Relaxed structures: MnFeCoNi

Films of MnFeCoNi with (100) faces were cut to different thicknesses. Each has the bulk's composition, and bare surfaces. The in-plane lattice was held at the bulk's, and all atoms relaxed.

The (100) surface of MnFeCoNi (I-4m2), 3.5 Å film, spin-polarized, relaxed in PBEsol:
8
Lattice="6.9184 0 0 0 3.4608 0 0 0 14.7305" pbc="T T F"
Mn 3.441 1.73 6.174
Ni 1.602 0 6.558
Co 5.346 0 6.572
Fe 6.908 1.73 6.55
Fe 3.449 0 8.18
Co 1.887 1.73 8.158
Ni 5.061 1.73 8.172
Mn 6.9 0 8.556

The (100) surface of MnFeCoNi (I-4m2), 5.2 Å film, spin-polarized, relaxed in PBEsol:
12
Lattice="6.9184 0 0 0 3.4608 0 0 0 16.4609" pbc="T T F"
Mn 3.455 1.73 6.248
Ni 1.679 0 6.443
Fe 6.896 1.73 6.374
Co 5.271 0 6.463
Mn 0.013 0 8.23
Fe 3.437 0 8.23
Co 1.762 1.73 8.23
Ni 5.155 1.73 8.23
Ni 1.679 0 10.018
Co 5.271 0 9.998
Fe 6.896 1.73 10.086
Mn 3.455 1.73 10.213

The (100) surface of MnFeCoNi (I-4m2), 6.9 Å film, spin-polarized, relaxed in PBEsol (doubtful):
16
Lattice="6.9184 0 0 0 3.4608 0 0 0 18.1914" pbc="T T F"
Mn 3.452 1.73 6.293
Ni 1.706 0 6.504
Co 5.205 0 6.526
Fe 6.882 1.73 6.464
Mn 0.001 0 8.209
Fe 3.48 0 8.244
Co 1.756 1.73 8.164
Ni 5.19 1.73 8.224
Fe 0.021 1.73 9.947
Ni 1.731 0 9.967
Co 5.215 0 10.027
Mn 3.46 1.73 9.983
Fe 3.423 0 11.728
Co 1.746 1.73 11.666
Ni 5.166 1.73 11.688
Mn 6.911 0 11.899
